Relaxed structures: Ba3SnTi2O9

One point defect at a time was put into Ba3SnTi2O9: O vacancy (next to 1 Sn and 1 Ti); Ba vacancy (site 2 of 2). The perfect cell has 30 atoms. Its lattice was held, and the atoms relaxed.

Ba3SnTi2O9 (Cmm2), relaxed in PBEsol:
{"group": "Cmm2", "cell": {"a": 5.662, "b": 16.99, "c": 4.099}, "sites": [["Ba", "2b", 0, 0.5, 0.0001], ["Ba", "4e", 0, 0.1688, 0.0056], ["O", "2a", 0, 0, 0.9915], ["O", "4c", 0.25, 0.25, 0.4862], ["O", "4e", 0, 0.3311, 0.9719], ["O", "8f", 0.2423, 0.4136, 0.4872], ["Sn", "2a", 0, 0, 0.493], ["Ti", "4e", 0, 0.3318, 0.5262]]}

A neutral O vacancy (next to 1 Sn and 1 Ti) in Ba3SnTi2O9 (Cmm2), 30-atom cell, relaxed in PBEsol:
29
Lattice="-5.6537 0 -4.11 5.67 0 -4.0877 -2.8309 -8.4952 -0.0056" pbc="T T T"
Ti -1.905 -2.879 -6.296
O -3.398 -7.024 -6.11
O -0.471 -6.995 -6.117
O -3.266 -4.226 -6.115
O -0.463 -4.238 -6.09
O -3.163 -1.475 -6.108
O -0.456 -1.513 -6.106
Sn 0.939 -0.022 -6.116
Ba -1.962 -0.025 -4.185
O -1.856 -8.429 -4.124
Ba -1.938 -5.658 -4.133
Ba 3.71 -5.683 -4.109
Ba -4.708 -2.893 -4.119
Ba 0.895 -2.907 -4.119
O 3.823 -2.835 -4.054
O -7.516 -8.472 -4.029
Ba 0.872 -8.469 -4.015
O -4.762 -5.616 -4.031
O 0.884 -5.608 -3.964
O -1.832 -2.81 -3.919
Ti -4.821 -5.698 -2.186
Ti 0.852 -5.696 -2.128
Ti -2.019 -2.969 -2.097
O -0.509 -7.014 -2.008
O -3.395 -6.9 -1.979
O -3.338 -4.197 -2.021
O -0.456 -4.144 -1.965
O -3.114 -1.392 -1.969
Sn 0.704 -0.171 -2.03

A neutral Ba vacancy (site 2 of 2) in Ba3SnTi2O9 (Cmm2), 30-atom cell, spin-polarized, relaxed in PBEsol:
{"group": "C2", "cell": {"a": 11.324, "b": 8.198, "c": 8.954, "beta": 108.43}, "sites": [["Ba", "2a", 0, 0.6698, 0], ["Ba", "4c", 0.1646, 0.1687, 0.6665], ["Ba", "4c", 0.1676, 0.6684, 0.663], ["O", "2b", 0, 0.4256, 0.5], ["O", "2b", 0, 0.9275, 0.5], ["O", "4c", 0.0793, 0.4302, 0.8219], ["O", "4c", 0.0798, 0.9196, 0.8225], ["O", "4c", 0.0847, 0.6857, 0.339], ["O", "4c", 0.0861, 0.181, 0.3438], ["O", "4c", 0.1679, 0.4301, 0.1775], ["O", "4c", 0.1687, 0.9196, 0.1777], ["O", "4c", 0.2408, 0.6736, 0.9996], ["O", "4c", 0.2494, 0.4267, 0.4991], ["Sn", "4c", 0.2499, 0.9232, 0.0001], ["Ti", "4c", 0.0823, 0.4023, 0.3289], ["Ti", "4c", 0.0824, 0.9113, 0.33]]}
